Relaxed structures: BaMg6Zn4

One point defect at a time was put into BaMg6Zn4: Zn vacancy (8-fold site); Mg-on-Zn antisite (8-fold site); Ba interstitial. The perfect cell has 33 atoms. Its lattice was held, and the atoms relaxed.

A neutral Zn vacancy (8-fold site) in BaMg6Zn4 (P-6m2), 33-atom cell, relaxed in r2SCAN:
32
Lattice="-3.9091 -6.7708 4.5387 7.8182 0 4.5387 -3.9091 6.7708 4.5387" pbc="T T T"
Mg -1.564 -3.591 4.546
Ba 0.012 -0.007 4.539
Mg -3.894 0.436 4.522
Mg 3.886 0.444 4.494
Mg 2.328 3.15 4.531
Mg 1.559 -3.587 4.584
Mg -2.325 3.154 4.555
Ba -3.859 6.763 4.563
Zn -1.428 -5.283 6.808
Mg -3.958 -3.973 6.799
Mg 4.021 -3.944 6.807
Zn -0.047 -2.893 6.808
Mg -5.422 -1.383 6.808
Mg -2.448 -1.356 6.817
Mg 2.413 -1.4 6.794
Mg 5.432 -1.332 6.798
Zn -5.255 1.441 6.816
Zn 2.507 1.458 6.809
Zn 5.272 1.475 6.76
Mg -0.04 2.732 6.818
Zn 3.943 3.83 6.8
Zn -3.918 3.871 6.807
Mg 1.517 5.26 6.809
Mg -1.49 5.381 6.822
Zn -2.55 1.467 6.856
Mg 1.557 -3.612 9.003
Zn 3.893 -2.268 9.069
Zn -3.908 -2.237 9.086
Ba 0.032 -0.04 9.053
Mg 2.352 3.156 9.077
Zn 0.009 4.509 9.077
Mg -3.911 0.458 9.151

A neutral Zn vacancy (8-fold site) in BaMg6Zn4 (P-6m2), 33-atom cell, relaxed in PBEsol:
32
Lattice="-3.8829 -6.7253 4.5117 7.7657 0 4.5117 -3.8829 6.7253 4.5117" pbc="T T T"
Mg -1.564 -3.566 4.515
Ba 0.012 -0.007 4.512
Mg -3.867 0.429 4.497
Mg 3.87 0.441 4.461
Mg -2.305 3.134 4.526
Mg 2.306 3.138 4.509
Mg 1.553 -3.572 4.563
Ba -3.824 6.71 4.551
Mg 2.38 -1.38 6.747
Zn 5.24 1.455 6.724
Zn -1.422 -5.245 6.771
Mg -3.932 -3.967 6.763
Mg 3.945 -3.971 6.764
Zn -0.051 -2.871 6.764
Mg -5.406 -1.362 6.768
Mg -2.414 -1.336 6.772
Mg 5.411 -1.339 6.762
Zn -5.225 1.435 6.778
Zn 2.498 1.442 6.765
Zn -2.523 1.46 6.811
Mg -0.017 2.709 6.773
Zn -3.883 3.84 6.77
Zn 3.91 3.807 6.757
Mg 1.529 5.295 6.771
Mg -1.498 5.355 6.788
Mg 1.542 -3.603 8.943
Zn 3.854 -2.258 9.013
Zn -3.883 -2.209 9.033
Ba 0.042 -0.043 8.984
Mg 2.335 3.135 9.023
Zn 0.011 4.477 9.023
Mg -3.875 0.467 9.104

A neutral Mg-on-Zn antisite (8-fold site) in BaMg6Zn4 (P-6m2), 33-atom cell, relaxed in r2SCAN:
33
Lattice="-3.9091 -6.7708 4.5387 7.8182 0 4.5387 -3.9091 6.7708 4.5387" pbc="T T T"
Ba 0.012 -0.008 0.015
Mg 1.562 -3.518 4.451
Zn -3.876 -2.258 4.539
Ba -0.005 0.003 4.539
Zn 0.017 4.485 4.538
Mg -1.536 -3.613 4.559
Mg 3.828 0.406 4.627
Mg -2.33 3.17 4.551
Zn -1.474 -5.325 6.805
Mg 1.331 -5.282 6.808
Mg -3.927 -3.996 6.805
Mg 4.043 -3.971 6.818
Zn -0.034 -2.832 6.811
Mg -5.417 -1.386 6.808
Mg -2.412 -1.372 6.811
Mg 2.402 -1.432 6.819
Mg 5.427 -1.35 6.812
Zn -5.251 1.461 6.783
Zn -2.54 1.465 6.807
Zn 2.498 1.464 6.834
Zn 5.279 1.467 6.809
Mg -0.026 2.746 6.804
Zn 3.928 3.817 6.833
Zn -3.928 3.875 6.782
Mg 1.551 5.255 6.798
Mg -1.468 5.406 6.797
Mg -3.978 0.396 9.002
Mg -1.548 -3.634 9.057
Ba 0.013 -0.007 9.062
Mg 3.908 0.433 9.065
Mg 2.353 3.156 9.077
Zn 0.02 4.502 9.077
Mg 1.577 -3.524 9.153

A neutral Mg-on-Zn antisite (8-fold site) in BaMg6Zn4 (P-6m2), 33-atom cell, relaxed in PBEsol:
33
Lattice="-3.8829 -6.7253 4.5117 7.7657 0 4.5117 -3.8829 6.7253 4.5117" pbc="T T T"
Mg 1.548 -3.49 4.43
Mg -1.531 -3.585 4.528
Zn -3.852 -2.241 4.513
Ba -0.004 0.002 4.512
Mg -2.313 3.147 4.524
Zn 0.014 4.457 4.511
Ba -3.868 6.716 4.528
Mg 3.796 0.405 4.593
Zn -5.215 1.451 6.742
Zn -3.9 3.853 6.74
Zn -1.456 -5.286 6.764
Mg 1.35 -5.263 6.768
Mg -3.902 -3.989 6.764
Mg 4.016 -3.96 6.776
Zn -0.033 -2.821 6.771
Mg -5.401 -1.365 6.768
Mg -2.379 -1.352 6.771
Mg 2.369 -1.405 6.778
Mg 5.41 -1.33 6.769
Zn -2.521 1.454 6.77
Zn 2.479 1.45 6.795
Zn 5.246 1.456 6.765
Mg -0.026 2.705 6.766
Zn 3.902 3.79 6.793
Mg 1.554 5.228 6.759
Mg -1.481 5.376 6.757
Mg -1.544 -3.607 9.007
Ba 0.015 -0.008 9.008
Mg -3.956 0.396 8.954
Mg 3.884 0.429 9.011
Mg 2.334 3.136 9.023
Zn 0.019 4.473 9.023
Mg 1.562 -3.497 9.093

A neutral Ba interstitial in BaMg6Zn4 (P-6m2), 33-atom cell, relaxed in r2SCAN:
34
Lattice="-3.9091 -6.7708 4.5387 7.8182 0 4.5387 -3.9091 6.7708 4.5387" pbc="T T T"
Mg -0.419 -2.325 2.189
Ba -0.31 0.295 4.185
Mg -1.9 -3.538 4.413
Zn 3.667 -2.111 4.444
Mg 3.685 0.634 4.359
Mg -2.508 3.278 4.544
Zn -1.833 -5.357 6.697
Zn 1.211 -5.257 6.732
Mg -4.156 -3.787 6.69
Zn -0.377 -3.354 6.688
Mg -2.468 -1.439 6.691
Mg 4.841 -1.052 6.71
Ba 1.448 -0.883 6.693
Zn -1.746 1.08 6.742
Zn 2.714 1.951 6.715
Mg 0.083 2.9 6.745
Mg -1.621 5.483 6.738
Mg 3.471 -3.681 6.76
Mg -5.549 -1.18 6.775
Zn 5.163 1.65 6.758
Zn -3.858 1.985 6.788
Mg 1.306 5.507 6.816
Zn 3.782 4.221 6.851
Mg -2.505 3.158 8.882
Ba 3.612 -6.558 8.998
Mg -1.772 -3.459 8.993
Zn -4.072 -2.143 9.013
Zn 3.628 -2.078 9.027
Mg 1.309 -3.49 9.093
Mg -4.147 0.54 9.064
Mg 3.74 0.602 9.072
Mg 2.053 3.223 9.07
Ba -0.333 0.144 9.299
Zn 1.681 1.501 11.317

A neutral Ba interstitial in BaMg6Zn4 (P-6m2), 33-atom cell, relaxed in PBEsol:
34
Lattice="-3.8829 -6.7253 4.5117 7.7657 0 4.5117 -3.8829 6.7253 4.5117" pbc="T T T"
Mg -0.407 -2.153 2.197
Ba -0.3 0.361 4.202
Mg -1.874 -3.521 4.349
Mg 3.647 0.628 4.339
Zn 3.653 -2.09 4.425
Mg -2.495 3.276 4.527
Zn -1.828 -5.332 6.628
Mg -4.114 -3.792 6.629
Zn -0.362 -3.351 6.643
Mg -2.418 -1.457 6.636
Ba 1.427 -0.904 6.648
Zn 1.213 -5.256 6.672
Mg 3.456 -3.675 6.708
Mg -5.536 -1.223 6.741
Mg 4.788 -1.005 6.687
Zn -1.812 1.068 6.743
Zn 5.129 1.667 6.73
Zn 2.668 1.89 6.701
Zn -3.868 2.127 6.71
Mg 0.073 2.849 6.736
Mg -1.589 5.458 6.689
Zn 3.742 4.159 6.81
Mg 1.324 5.457 6.773
Mg -2.478 3.144 8.833
Ba 3.578 -6.502 8.925
Mg -4.093 0.528 8.934
Mg 1.304 -3.47 9.015
Mg -1.748 -3.442 8.954
Zn -4.031 -2.149 8.957
Zn 3.603 -2.073 8.967
Mg 3.706 0.588 9.058
Mg 2.053 3.205 9.06
Ba -0.316 0.122 9.236
Zn 1.669 1.418 11.257
